Tetragonal GdCu4Ga4Al4 from first principles

The starting structure is that of YCu4Al8 (I4/mmm), with Y replaced by Gd, and the Al on one of its sites replaced by Ga.

VASP relaxed the atoms and the lattice in PBE+U, with PBE PAW potentials (Al, Cu, Ga_d, Gd), a 520 eV cutoff, Gaussian smearing of 0.1 eV, U = 6 eV on Gd f and 5×5×2 k-points along the computed cell's own vectors. The spins are collinear and spin–orbit coupling is left out, so no moment has an orbital part. An atom's moment is the part within a sphere round it, so the atoms' moments needn't add up to the cell's. In a test, a search of spin orders like the one below ended with antiparallel spins for three in four known antiferromagnets, and with parallel ones for seven in eight ferromagnets.

Computing times, on virtual CPUs of a shared Intel Xeon server
Method | k-points | Work | Runs | Total CPU time
PBE+U (VASP) | 5×5×2 | 1 cell of 26 atoms, relaxed | 9 | 36 h
A total includes any relaxation, mostly from another method's geometry, and further runs for band edges, spin states, other properties or references, whose cells and meshes can differ.

The PBE+U formation energy is against the pure elements, each relaxed by the same method, and has no fitted corrections. In a test on known compounds, such values lay typically 0.05 eV per atom from measured enthalpies, and over 0.18 in one case of ten. It doesn't show whether the crystal is stable against other compounds.

The crystal is tetragonal (I4/mmm). Its 26-atom cell in JSON:
{"lattice_angstrom": [[0.0, 0.0, -5.2939], [4.3917, -4.3917, -2.647], [-8.7833, -8.7833, 0.0]], "species": ["Al", "Al", "Al", "Al", "Al", "Al", "Al", "Al", "Cu", "Cu", "Cu", "Cu", "Cu", "Cu", "Cu", "Cu", "Ga", "Ga", "Ga", "Ga", "Ga", "Ga", "Ga", "Ga", "Gd", "Gd"], "fractional": [[0.6101, 0.7798, 0.8899], [0.1101, 0.7798, 0.6101], [0.3899, 0.2202, 0.8899], [0.8899, 0.2202, 0.6101], [0.1101, 0.7798, 0.3899], [0.6101, 0.7798, 0.1101], [0.8899, 0.2202, 0.3899], [0.3899, 0.2202, 0.1101], [0.5, 0.5, 0.0], [0.75, 0.0, 0.75], [0.25, 0.0, 0.75], [0.0, 0.5, 0.0], [0.0, 0.5, 0.5], [0.25, 0.0, 0.25], [0.75, 0.0, 0.25], [0.5, 0.5, 0.5], [0.327, 0.3461, 0.673], [0.827, 0.3461, 0.827], [0.673, 0.6539, 0.673], [0.173, 0.6539, 0.827], [0.827, 0.3461, 0.173], [0.327, 0.3461, 0.327], [0.173, 0.6539, 0.173], [0.673, 0.6539, 0.327], [0.0, 0.0, 0.0], [0.5, 0.0, 0.5]]}

Spin moments in μB, in the same order of atoms:
PBE+U: 0.00 0.00 0.00 0.00 0.00 0.00 0.00 0.00 0.00 0.00 0.00 0.00 0.00 0.00 0.00 0.00 0.00 0.00 0.00 0.00 0.00 0.00 0.00 0.00 6.93 −6.93

Property | Method and value
Net spin moment of the 26-atom cell | PBE+U gives 0.00 μB
Formation energy | PBE+U gives −0.270 eV/atom
Volume | PBE+U gives 15.71 Å³ per atom

In PBE+U the state given has antiparallel spins that cancel, and no gap or one of under 0.1 eV. Its spins started with sizes of 7 μB on Gd. The cell was doubled to hold this order. The crystal was first relaxed from a start with parallel spins, and two other patterns of signs were then tried at that geometry. The lower lay 4 meV per atom of Gd below the first state, so it was relaxed in its turn and is the one given. The first had parallel spins, with a net moment of 14.16 μB for this cell. So small a difference leaves the true order open. The relaxation kept the symmetry of the atoms and their starting spins. Any distortions of under 0.02 Å were then averaged out.